Relaxed structures: RbCl

In RbCl, a fraction x of the Cl atoms was replaced by I. Every composition used one cell of 8 atoms with 4 of these sites, and the atoms and the lattice relaxed.

RbCl (Fm-3m), relaxed in PBE+D3 (CP2K):
{"group": "Fm-3m", "cell": {"a": 6.747}, "sites": [["Cl", "4b", 0, 0, 0.5], ["Rb", "4a", 0, 0, 0]]}

Rb4ICl3 (Pm-3m), relaxed in PBE (Quantum ESPRESSO):
{"group": "Pm-3m", "cell": {"a": 6.954}, "sites": [["Cl", "3d", 0, 0, 0.5], ["I", "1b", 0.5, 0.5, 0.5], ["Rb", "1a", 0, 0, 0], ["Rb", "3c", 0, 0.5, 0.5]]}

Rb4ICl3 (Pm-3m), relaxed in PBE+D3 (CP2K):
{"group": "Pm-3m", "cell": {"a": 6.98}, "sites": [["Cl", "3d", 0, 0, 0.5], ["I", "1b", 0.5, 0.5, 0.5], ["Rb", "1a", 0, 0, 0], ["Rb", "3c", 0, 0.5, 0.5]]}

Rb2ICl (P4/mmm), relaxed in PBEsol (VASP):
{"group": "P4/mmm", "cell": {"a": 4.945, "c": 6.996}, "sites": [["Cl", "1c", 0.5, 0.5, 0], ["I", "1b", 0, 0, 0.5], ["Rb", "1a", 0, 0, 0], ["Rb", "1d", 0.5, 0.5, 0.5]]}

Rb2ICl (P4/mmm), relaxed in PBE+D3 (CP2K):
{"group": "P4/mmm", "cell": {"a": 5.064, "c": 7.163}, "sites": [["Cl", "1c", 0.5, 0.5, 0], ["I", "1b", 0, 0, 0.5], ["Rb", "1a", 0, 0, 0], ["Rb", "1d", 0.5, 0.5, 0.5]]}

Rb4I3Cl (Pm-3m), relaxed in PBEsol (VASP):
{"group": "Pm-3m", "cell": {"a": 7.16}, "sites": [["Cl", "1a", 0, 0, 0], ["I", "3c", 0, 0.5, 0.5], ["Rb", "1b", 0.5, 0.5, 0.5], ["Rb", "3d", 0, 0, 0.5]]}

Rb4I3Cl (Pm-3m), relaxed in PBE+D3 (CP2K):
{"group": "Pm-3m", "cell": {"a": 7.319}, "sites": [["Cl", "1a", 0, 0, 0], ["I", "3c", 0, 0.5, 0.5], ["Rb", "1b", 0.5, 0.5, 0.5], ["Rb", "3d", 0, 0, 0.5]]}

RbI (Fm-3m), relaxed in PBE+D3 (CP2K):
{"group": "Fm-3m", "cell": {"a": 7.467}, "sites": [["I", "4b", 0, 0, 0.5], ["Rb", "4a", 0, 0, 0]]}
